Er4Co2InGe4 (C2/m)

The starting structure is that of Ho4Ni2InGe4 (C2/m), with Ho replaced by Er, and Ni replaced by Co.

Method
VASP relaxed the atoms and the lattice in PBE, with PBE PAW potentials (Co, Ge_d, In_d, Er_3), a 520 eV cutoff, Gaussian smearing of 0.1 eV and 6×4×2 k-points along the computed cell's own vectors. The spins are collinear and spin–orbit coupling is left out, so no moment has an orbital part. An atom's moment is the part within a sphere round it, so the atoms' moments needn't add up to the cell's. In a test, such moments on V to Ni lay typically 0.2 to 0.4 μB from measured ordered moments. In a test, a search of spin orders like the one below ended with antiparallel spins for three in four known antiferromagnets, and with parallel ones for seven in eight ferromagnets.

Computing times, on virtual CPUs of a shared server
Method | k-points | Work | Runs | Total CPU time
PBE (VASP) | 6×4×2 | 1 cell of 22 atoms, relaxed | 8 | 12 h
A total includes any relaxation, mostly from another method's geometry, and further runs for band edges, spin states, other properties or references, whose cells and meshes can differ.

The 4f electrons of Er are frozen in the core, as in Er³⁺, so no computed moment includes theirs. By Hund's rules the free ion has 9 μB, from spin and orbit together, and a crystal's field can lower that. The PBE formation energy is against the pure elements, each relaxed by the same method, and has no fitted corrections. In a test on known compounds, such values lay typically 0.05 eV per atom from measured enthalpies, and over 0.18 in one case of ten. It doesn't show whether the crystal is stable against other compounds.

Structure
The crystal is monoclinic (C2/m). Its 22-atom cell in extended XYZ format, in Å:
22
Lattice="0 4.2081 0 -2.1962 0 6.6326 13.1464 0 6.7141" pbc="T T T"
Co 3.473 2.104 2.488
Co 2.002 0 4.186
Co 8.948 0 9.161
Co 7.477 2.104 10.859
Ge 3.677 2.104 8.923
Ge -0.398 0 4.383
Ge 2.91 2.104 4.88
Ge 2.565 0 1.794
Ge 11.348 0 8.963
Ge 7.273 2.104 4.424
Ge 8.386 0 11.553
Ge 8.04 2.104 8.467
In 0 0 0
In 5.475 2.104 6.673
Er 0.307 2.104 6.251
Er 2.972 0 7.055
Er 0.539 2.104 2.598
Er 4.936 0 4.076
Er 7.978 0 6.292
Er 10.644 2.104 7.096
Er 6.015 0 9.271
Er 10.411 2.104 10.749

Spin moments in μB, without the 4f electrons of Er, in the same order of atoms:
PBE: 0.68 0.68 −0.68 −0.68 0.00 0.00 0.02 0.02 0.00 0.00 −0.02 −0.02 0.00 0.00 −0.01 −0.01 0.01 0.01 0.01 0.01 −0.01 −0.01

Results
Net spin moment of the 22-atom cell, without the 4f electrons of Er: PBE gives 0.00 μB
Formation energy: PBE gives −0.719 eV/atom
Volume: PBE gives 19.50 Å³ per atom

In PBE the state given has antiparallel spins that cancel, and no gap or one of under 0.1 eV. Its spins started with sizes of 2.5 μB on Co. The cell was doubled to hold this order. The crystal was first relaxed from a start with parallel spins, and two other patterns of signs were then tried at that geometry. The lower lay 6 meV per atom of Co below the first state, so it was relaxed in its turn and is the one given. The first had parallel spins, with a net moment of 2.86 μB for this cell. So small a difference leaves the true order open. The relaxation kept the symmetry of the atoms and their starting spins. Any distortions of under 0.02 Å were then averaged out.